Relaxed structures: NbIr3

Superlattices of NbIr3 and TaIr3 were built with (0001) interfaces. Each has n planes of Nb and then n of Ta, and n was varied. Each stands free: its atoms and lattice relaxed, so the two kinds of layer share one in-plane lattice. The two pure crystals are given unstrained, in the same structure.

NbIr3 (P63/mmc), relaxed in mBEEF (VASP):
{"group": "P6_3/mmc", "cell": {"a": 5.476, "c": 4.401}, "sites": [["Ir", "6h", 0.1635, 0.327, 0.75], ["Nb", "2c", "1/3", "2/3", 0.25]]}

TaNbIr6 (P-6m2), 1 + 1 superlattice, relaxed in r2SCAN (VASP):
{"group": "P-6m2", "cell": {"a": 5.549, "c": 4.463}, "sites": [["Ir", "3j", 0.1643, 0.3287, 0], ["Ir", "3k", 0.3279, 0.1639, 0.5], ["Nb", "1d", "1/3", "2/3", 0.5], ["Ta", "1e", "2/3", "1/3", 0]]}

TaNbIr6 (P-6m2), 1 + 1 superlattice, relaxed in PBEsol (VASP):
{"group": "P-6m2", "cell": {"a": 5.52, "c": 4.44}, "sites": [["Ir", "3j", 0.3278, 0.1639, 0], ["Ir", "3k", 0.1644, 0.3288, 0.5], ["Nb", "1c", "1/3", "2/3", 0], ["Ta", "1f", "2/3", "1/3", 0.5]]}

TaNbIr6 (P-6m2), 1 + 1 superlattice, relaxed in mBEEF (VASP):
{"group": "P-6m2", "cell": {"a": 5.472, "c": 4.401}, "sites": [["Ir", "3j", 0.327, 0.1635, 0], ["Ir", "3k", 0.1637, 0.3274, 0.5], ["Nb", "1c", "1/3", "2/3", 0], ["Ta", "1f", "2/3", "1/3", 0.5]]}

TaNbIr6 (P-3m1), 2 + 2 superlattice, relaxed in PBEsol (VASP):
{"group": "P-3m1", "cell": {"a": 5.522, "c": 8.874}, "sites": [["Ir", "6i", 0.1641, 0.3282, 0.3751], ["Ir", "6i", 0.1643, 0.3286, 0.8749], ["Nb", "2d", "1/3", "2/3", 0.6247], ["Ta", "2d", "1/3", "2/3", 0.1253]]}

TaNbIr6 (P-3m1), 2 + 2 superlattice, relaxed in mBEEF (VASP):
{"group": "P-3m1", "cell": {"a": 5.474, "c": 8.797}, "sites": [["Ir", "6i", 0.1636, 0.3271, 0.3749], ["Ir", "6i", 0.1638, 0.3276, 0.8751], ["Nb", "2d", "1/3", "2/3", 0.6247], ["Ta", "2d", "1/3", "2/3", 0.1253]]}

TaIr3 (P63/mmc), relaxed in r2SCAN (VASP):
{"group": "P6_3/mmc", "cell": {"a": 5.549, "c": 4.465}, "sites": [["Ir", "6h", 0.1642, 0.3283, 0.75], ["Ta", "2c", "1/3", "2/3", 0.25]]}

TaIr3 (P63/mmc), relaxed in PBEsol (VASP):
{"group": "P6_3/mmc", "cell": {"a": 5.521, "c": 4.443}, "sites": [["Ir", "6h", 0.1641, 0.3282, 0.75], ["Ta", "2c", "1/3", "2/3", 0.25]]}

TaIr3 (P63/mmc), relaxed in mBEEF (VASP):
{"group": "P6_3/mmc", "cell": {"a": 5.469, "c": 4.401}, "sites": [["Ir", "6h", 0.1637, 0.3274, 0.75], ["Ta", "2c", "1/3", "2/3", 0.25]]}
